Tetragonal AgAlOSe from first principles

This crystal was modelled from CuAlOSe (P4/nmm) by replacing Cu by Ag.

How was it computed?
We optimised the atoms and lattice with plane-wave r2SCAN+rVV10 in VASP, keeping the symmetry. We then ran RPA@r2SCAN (VASP) on the result. For comparison we relaxed it with rev-vdW-DF2 (VASP).

Computing times, on virtual CPUs of a shared Intel Xeon server
Method | k-points | One run
r2SCAN+rVV10 (VASP) | 9×9×4 | 3.6 min on 2 CPUs
rev-vdW-DF2 (VASP) | 9×9×4 | 88 s on 1 CPU
OFR2 (VASP) | 9×9×4 | 2.9 min on 1 CPU
r2SCAN (VASP) | 9×9×4 | 6.8 min on 1 CPU
HSE06 (VASP) | 8×8×4 | 7.7 min on 16 CPUs
RPA@r2SCAN (VASP) | n/a | 2.8 h on 16 CPUs
One run is the wall time to compute the 8-atom cell from scratch, at fixed geometry with those k-points, plus any analysis of its bands, orbitals and charges, which differs between methods. HSE06 (VASP) takes its exact exchange from every second k-point along each axis. The RPA's time for a cell covers about twenty starts of its program, on the primitive cell and several k-meshes, which count as one run.

A machine-learned potential finds that this structure, once disturbed, distorts and gains at least 265 meV per atom. The RPA's numerical error is about 5 meV per atom in a crystal with a clear gap and 15 in one without, or at times three times that, so it doesn't resolve smaller differences. The density of states is a broadened average over interpolated bands, and can be 20% or more from the value at the Fermi level itself.

Where are the atoms?
The crystal is tetragonal (P4/nmm). Its primitive cell in POSCAR format:
AgAlOSe
1.0
3.6269 0 0
0 3.6269 0
0 0 9.2623
O Al Ag Se
2 2 2 2
Direct
0 0 0.5
0.5 0.5 0.5
0.5 0 0.417
0 0.5 0.583
0 0 0
0.5 0.5 0
0.5 0 0.7729
0 0.5 0.2271

What does the calculation predict?
Method | Formation energy (eV/atom) | Volume per atom (Å³) | Density of states at E_F (states/eV per atom)
r2SCAN+rVV10 | −1.146 | 15.23 | 0.12
rev-vdW-DF2 | −1.091 | 15.49 | 0.19
RPA@r2SCAN | −1.160 | n/a | n/a

It has no band gap in r2SCAN+rVV10, and the states at the Fermi level are mainly Se p. It has none in HSE06 either.